Relaxed structures: In2GaAlP4

Biaxial strain was applied to In2GaAlP4 in the (0001) plane. Positive strain is tensile. Indices refer to the conventional cell of the ordered crystal (R3m). The atoms and the rest of the lattice relaxed, so that the only stress is the imposed one.

In2GaAlP4 (R3m), -1.6% biaxial strain in the (0001) plane, relaxed in r2SCAN (VASP):
{"group": "R3m", "cell": {"a": 3.949, "c": 39.865}, "sites": [["Al", "3a", 0, 0, 0.4977], ["Ga", "3a", 0, 0, 0.7529], ["In", "3a", 0, 0, 0.0032], ["In", "3a", 0, 0, 0.2482], ["P", "3a", 0, 0, 0.0672], ["P", "3a", 0, 0, 0.3117], ["P", "3a", 0, 0, 0.5567], ["P", "3a", 0, 0, 0.8123]]}

In2GaAlP4 (R3m), -1.6% biaxial strain in the (0001) plane, relaxed in PBEsol (VASP):
{"group": "R3m", "cell": {"a": 3.939, "c": 39.755}, "sites": [["Al", "3a", 0, 0, 0.4977], ["Ga", "3a", 0, 0, 0.7528], ["In", "3a", 0, 0, 0.0033], ["In", "3a", 0, 0, 0.2484], ["P", "3a", 0, 0, 0.0671], ["P", "3a", 0, 0, 0.3117], ["P", "3a", 0, 0, 0.5569], ["P", "3a", 0, 0, 0.8122]]}

In2GaAlP4 (R3m), -0.8% biaxial strain in the (0001) plane, relaxed in r2SCAN (VASP):
{"group": "R3m", "cell": {"a": 3.981, "c": 39.695}, "sites": [["Al", "3a", 0, 0, 0.5023], ["Ga", "3a", 0, 0, 0.2472], ["In", "3a", 0, 0, 0.752], ["In", "3a", 0, 0, 0.997], ["P", "3a", 0, 0, 0.1875], ["P", "3a", 0, 0, 0.4431], ["P", "3a", 0, 0, 0.6881], ["P", "3a", 0, 0, 0.9328]]}

In2GaAlP4 (R3m), -0.8% biaxial strain in the (0001) plane, relaxed in PBEsol (VASP):
{"group": "R3m", "cell": {"a": 3.971, "c": 39.574}, "sites": [["Al", "3a", 0, 0, 0.5024], ["Ga", "3a", 0, 0, 0.2474], ["In", "3a", 0, 0, 0.7518], ["In", "3a", 0, 0, 0.997], ["P", "3a", 0, 0, 0.1876], ["P", "3a", 0, 0, 0.4429], ["P", "3a", 0, 0, 0.6881], ["P", "3a", 0, 0, 0.9328]]}

In2GaAlP4 (R3m), +0.8% biaxial strain in the (0001) plane, relaxed in r2SCAN (VASP):
{"group": "R3m", "cell": {"a": 4.046, "c": 39.369}, "sites": [["Al", "3a", 0, 0, 0.4975], ["Ga", "3a", 0, 0, 0.7525], ["In", "3a", 0, 0, 0.0025], ["In", "3a", 0, 0, 0.2477], ["P", "3a", 0, 0, 0.0674], ["P", "3a", 0, 0, 0.3122], ["P", "3a", 0, 0, 0.5574], ["P", "3a", 0, 0, 0.8129]]}

In2GaAlP4 (R3m), +0.8% biaxial strain in the (0001) plane, relaxed in PBEsol (VASP):
{"group": "R3m", "cell": {"a": 4.035, "c": 39.226}, "sites": [["Al", "3a", 0, 0, 0.4975], ["Ga", "3a", 0, 0, 0.7524], ["In", "3a", 0, 0, 0.0025], ["In", "3a", 0, 0, 0.2477], ["P", "3a", 0, 0, 0.0674], ["P", "3a", 0, 0, 0.3122], ["P", "3a", 0, 0, 0.5575], ["P", "3a", 0, 0, 0.8128]]}

In2GaAlP4 (R3m), +1.6% biaxial strain in the (0001) plane, relaxed in r2SCAN (VASP):
{"group": "R3m", "cell": {"a": 4.078, "c": 39.214}, "sites": [["Al", "3a", 0, 0, 0.5025], ["Ga", "3a", 0, 0, 0.2475], ["In", "3a", 0, 0, 0.7525], ["In", "3a", 0, 0, 0.9978], ["P", "3a", 0, 0, 0.187], ["P", "3a", 0, 0, 0.4424], ["P", "3a", 0, 0, 0.6877], ["P", "3a", 0, 0, 0.9326]]}

In2GaAlP4 (R3m), +1.6% biaxial strain in the (0001) plane, relaxed in PBEsol (VASP):
{"group": "R3m", "cell": {"a": 4.067, "c": 39.058}, "sites": [["Al", "3a", 0, 0, 0.5026], ["Ga", "3a", 0, 0, 0.2477], ["In", "3a", 0, 0, 0.7524], ["In", "3a", 0, 0, 0.9978], ["P", "3a", 0, 0, 0.187], ["P", "3a", 0, 0, 0.4423], ["P", "3a", 0, 0, 0.6876], ["P", "3a", 0, 0, 0.9326]]}

In2GaAlP4 (R3m), +1.6% biaxial strain in the (0001) plane, other dimensions held, relaxed in r2SCAN (VASP):
{"group": "R3m", "cell": {"a": 4.078, "c": 39.52}, "sites": [["Al", "3a", 0, 0, 0.5024], ["Ga", "3a", 0, 0, 0.2475], ["In", "3a", 0, 0, 0.7524], ["In", "3a", 0, 0, 0.9977], ["P", "3a", 0, 0, 0.1871], ["P", "3a", 0, 0, 0.4425], ["P", "3a", 0, 0, 0.6878], ["P", "3a", 0, 0, 0.9327]]}

In2GaAlP4 (R3m), +1.6% biaxial strain in the (0001) plane, other dimensions held, relaxed in PBEsol (VASP):
{"group": "R3m", "cell": {"a": 4.067, "c": 39.398}, "sites": [["Al", "3a", 0, 0, 0.5025], ["Ga", "3a", 0, 0, 0.2476], ["In", "3a", 0, 0, 0.7523], ["In", "3a", 0, 0, 0.9977], ["P", "3a", 0, 0, 0.1871], ["P", "3a", 0, 0, 0.4424], ["P", "3a", 0, 0, 0.6877], ["P", "3a", 0, 0, 0.9327]]}
